Computed properties of Mg3Be3Se4Te2 (P3m1)

This crystal was modelled from Cd3Zn3Se4Te2 (P3m1; itself made from ZnSe by substitution) by replacing Zn by Be, then replacing Cd by Mg.

How was it computed?
r2SCAN: meta-GGA DFT (our DFT code), gave the structure
HSE06: hybrid DFT (VASP), relaxed for itself
PBEsol: plane-wave DFT (our DFT code), relaxed for itself
r2SCAN+SOC: meta-GGA DFT (our DFT code), relaxed for itself

Computing times, on virtual CPUs of a shared AMD EPYC server
Method | k-points | One run
r2SCAN (our DFT code) | 7×7×1 | 34 s on 1 CPU
PBEsol (our DFT code) | 7×7×1 | 27 s on 1 CPU
r2SCAN+SOC (our DFT code) | 7×7×1 | 56 s on 2 CPUs
r2SCANh (our DFT code) | 4×4×1 | 65 s on 2 CPUs
HSE06 (VASP) | 4×4×1 | not given
One run is the wall time to compute the 12-atom cell from scratch, at fixed geometry with those k-points, plus any analysis of its bands, orbitals and charges, which differs between methods. Semilocal runs correct the energies, forces and stresses of r2SCANh (our DFT code) and HSE06 (VASP) for a coarse k-mesh, and a single run's time leaves them out.

The HSE06 k-mesh is coarse, which can put its gap about 0.1 eV off.

What does the calculation predict?
Property | r2SCAN | HSE06 | PBEsol | r2SCAN+SOC
Band gap (eV) | 1.85 | 2.13 | 1.17 | 1.56
Formation energy (eV/atom) | −0.929 | −0.912 | −0.748 | −0.925
Volume per atom (Å³) | 23.68 | 23.49 | 23.25 | 23.68
Bulk modulus (GPa) | n/a | n/a | 53 | n/a
Harmonic-mean electron mass (m_e) | 0.239 | 0.228 | 0.206 | 0.237
Harmonic-mean hole mass (m_e) | 0.49 | 0.46 | 0.44 | 0.45
Shear modulus (GPa) | n/a | n/a | 22 | n/a

In r2SCAN the gap is direct; the valence edge is mainly Te p; the conduction edge is mainly Be s and Se s.

What is known of its stability?
At 0 K, r2SCAN finds no imaginary vibration at the zone centre.

Where are the atoms?
Trigonal, P3m1 (No. 156), with a = 4.030 Å, c = 20.204 Å
Be 1a (0, 0, 0.9981), 1c (2/3, 1/3, 0.3166), 1b (1/3, 2/3, 0.6808)
Se 1b (1/3, 2/3, 0.0313), 1c (2/3, 1/3, 0.2069), 1c (2/3, 1/3, 0.7131), 1a (0, 0, 0.8888)
Mg 1b (1/3, 2/3, 0.1585), 1a (0, 0, 0.4961), 1c (2/3, 1/3, 0.8405)
Te 1a (0, 0, 0.3584), 1b (1/3, 2/3, 0.5610)